Relaxed structures: AlAs

One point defect at a time was put into AlAs: Al vacancy; Al-on-As antisite. The perfect cell has 32 atoms. Its lattice was held, and the atoms relaxed.

A neutral Al-on-As antisite in AlAs (F-43m), 32-atom cell, spin-polarized, relaxed in PBE (VASP):
{"group": "I-43m", "cell": {"a": 11.465}, "sites": [["Al", "2a", 0, 0, 0], ["Al", "8c", 0.1299, 0.1299, 0.8701], ["Al", "24g", 0.1241, 0.1241, 0.375], ["As", "6b", 0, 0, 0.5], ["As", "24g", 0.0005, 0.2517, 0.2517]]}
